Orthorhombic SrAu2SnS4 from first principles

The starting structure is a calculated one, made by putting other elements into a structure from the Materials Project or the Crystallography Open Database and relaxing it with the learned potential PET-OMat.

VASP relaxed the cell in r2SCAN, with PBE PAW potentials (S, Sr_sv, Sn_d, Au), a 450 eV cutoff, Gaussian smearing of 0.02 eV. A copy was also relaxed with the hybrid HSE06 (VASP) and PBEsol (VASP).

Computing times, on virtual CPUs of a shared Intel Xeon server
Method | k-points | One run
r2SCAN (VASP) | 5×5×5 | not given
PBEsol (VASP) | 5×5×5 | not given
r2SCAN+D3(BJ) (GPAW) | 5×5×5 | 3.2 min on 6 CPUs
r2SCAN0 (VASP) | 3×3×3 | not given
HSE06 (VASP) | 3×3×3 | not given
One run is the wall time to compute the 8-atom cell from scratch, at fixed geometry with those k-points, plus any analysis of its bands, orbitals and charges, which differs between methods. Semilocal runs correct the energies, forces and stresses of r2SCAN0 (VASP) and HSE06 (VASP) for a coarse k-mesh, and a single run's time leaves them out.

The formation energy's elemental references include the S8 molecule. The HSE06 k-mesh is coarse, which can put its gap about 0.05 eV off.

The crystal is orthorhombic (I222). Its primitive cell in extended XYZ format, in Å:
8
Lattice="-3.2599 3.8386 4.1294 3.2599 -3.8386 4.1294 3.2599 3.8386 -4.1294" pbc="T T T"
S 1.379 2.364 -1.355
S 1.881 1.475 2.774
S 1.379 5.313 1.355
S 1.881 -1.475 5.484
Sr 0 0 0
Sn 0 3.839 0
Au 3.26 2.336 0
Au 0 1.503 4.129

At 0 K, PBEsol finds no imaginary vibration at the zone centre, though the machine-learned potential PET-OMat-S+D3(BJ) finds almost no stiffness against one strain.

Method | Band gap (eV) | Formation energy (eV/atom) | Volume per atom (Å³) | Bulk modulus (GPa)
r2SCAN | 1.35 | −0.831 | 25.84 | 27
HSE06 | 2.14 | −0.772 | 26.59 | n/a
PBEsol | 0.74 | −0.700 | 24.49 | 30

In r2SCAN the gap is indirect; the valence edge is mainly Au d, Au s and S p. In GPAW, PBEsol gives a band gap of 0.62 eV (while in VASP it gives 0.74 eV). r2SCAN0 typically makes a semiconductor's gap 0.7 eV too wide. The hybrid r2SCAN0 in the program VASP disagrees on the band gap, giving 2.85 eV.